Crystal record: MgYAu2Hg2 (P-3m1)

MgYAu2Hg2 was built from MgYAu2Zn2 (P-3m1) by replacing Zn by Hg.

Method
Structure relaxed by r2SCAN in our DFT code. Relaxed separately: the hybrid HSE06 (our DFT code), PBEsol (our DFT code) and r2SCAN+D3(BJ)-ATM+SOC (our DFT code).

Computing times, on virtual CPUs of a shared AMD EPYC server
Method | k-points | One run
r2SCAN (our DFT code) | 9×9×5 | 48 s on 1 CPU
PBEsol (our DFT code) | 9×9×5 | 34 s on 1 CPU
mBEEF (VASP) | 9×9×5 | not given
r2SCAN+D3(BJ)-ATM+SOC (our DFT code) | 9×9×5 | 70 s on 1 CPU
HSE06 (our DFT code) | 7×7×4 | 33 s on 4 CPUs
HSE12s (our DFT code) | 7×7×4 | 43 s on 4 CPUs
One run is the wall time to compute the 6-atom cell from scratch, at fixed geometry with those k-points, plus any analysis of its bands, orbitals and charges, which differs between methods.

HSE06 tends to make a metal's bands too wide and its moments too large, so a GGA is often nearer to measurement. The density of states is a broadened average over interpolated bands, and can be 20% or more from the value at the Fermi level itself.

Properties
Formation energy (eV/atom): r2SCAN gives −0.500, HSE06 gives −0.506, PBEsol gives −0.510, r2SCAN+D3(BJ)-ATM+SOC gives −0.558
Volume per atom (Å³): r2SCAN gives 21.34, HSE06 gives 21.46, PBEsol gives 20.71, r2SCAN+D3(BJ)-ATM+SOC gives 20.80
Bulk modulus (GPa): HSE06 gives 79, PBEsol gives 88
Density of states at E_F (states/eV per atom): r2SCAN gives 0.42, HSE06 gives 0.38, PBEsol gives 0.46, r2SCAN+D3(BJ)-ATM+SOC gives 0.41
Shear modulus (GPa): PBEsol gives 18
Debye temperature from elasticity (K): PBEsol gives 148
Highest phonon at Γ (cm⁻¹): r2SCAN gives 223, HSE06 gives 227, PBEsol gives 237

It has no band gap in r2SCAN. It has none in HSE06 or HSE12s either.

Stability
At 0 K, r2SCAN finds no imaginary vibration at the zone centre.

Structure
The crystal is trigonal (P-3m1). Its primitive cell in JSON:
{"lattice_angstrom": [[4.7434, 0.0, 0.0], [-2.3717, 4.1079, 0.0], [0.0, 0.0, 6.57]], "species": ["Mg", "Hg", "Hg", "Y", "Au", "Au"], "fractional": [[0.0, 0.0, 0.5], [0.3333, 0.6667, 0.7283], [0.6667, 0.3333, 0.2717], [0.0, 0.0, 0.0], [0.3333, 0.6667, 0.251], [0.6667, 0.3333, 0.749]]}